Relaxed structures: ZrCuSiAs

Films of ZrCuSiAs with (100) faces were cut to different thicknesses. Each has the bulk's composition, and bare surfaces. Indices refer to the conventional cell of the ordered crystal (P4/nmm). The in-plane lattice was held at the bulk's, and all atoms relaxed.

The (100) surface of ZrCuSiAs (P4/nmm), 3.6 Å film, relaxed in PBEsol (Quantum ESPRESSO):
8
Lattice="3.6374 0 0 0 9.5105 0 0 0 14.8196" pbc="T T F"
As 1.819 5.811 5.948
Cu 0 4.376 6.52
Si 0 0.342 6.751
Zr 1.819 2.319 7.441
Zr 0 7.192 7.379
Si 1.819 9.169 8.069
Cu 1.819 5.134 8.299
As 0 3.699 8.872
